Relaxed structures: Pb2ZrTiO6

In Pb2ZrTiO6, every Zr atom was replaced by Sn or Hf. Each began in the structure of Pb2ZrTiO6, and the atoms and the lattice relaxed within its symmetry.

Pb2ZrTiO6 (P4mm), relaxed in r2SCAN+rVV10:
{"group": "P4mm", "cell": {"a": 5.639, "c": 4.268}, "sites": [["O", "1a", 0, 0, 0.1313], ["O", "1b", 0.5, 0.5, 0.0899], ["O", "4d", 0.2415, 0.2415, 0.6335], ["Pb", "2c", 0, 0.5, 0.9943], ["Ti", "1a", 0, 0, 0.5414], ["Zr", "1b", 0.5, 0.5, 0.5537]]}

Pb2SnTiO6 (P4mm), relaxed in r2SCAN+rVV10:
{"group": "P4mm", "cell": {"a": 5.619, "c": 4.144}, "sites": [["O", "1a", 0, 0, 0.1175], ["O", "1b", 0.5, 0.5, 0.0878], ["O", "4d", 0.2436, 0.2436, 0.6255], ["Pb", "2c", 0, 0.5, 0.0087], ["Sn", "1b", 0.5, 0.5, 0.5725], ["Ti", "1a", 0, 0, 0.5419]]}

Pb2HfTiO6 (P4mm), relaxed in r2SCAN+rVV10:
{"group": "P4mm", "cell": {"a": 5.636, "c": 4.211}, "sites": [["Hf", "1b", 0.5, 0.5, 0.5606], ["O", "1a", 0, 0, 0.1259], ["O", "1b", 0.5, 0.5, 0.0897], ["O", "4d", 0.2425, 0.2425, 0.6297], ["Pb", "2c", 0, 0.5, 0.0004], ["Ti", "1a", 0, 0, 0.5431]]}
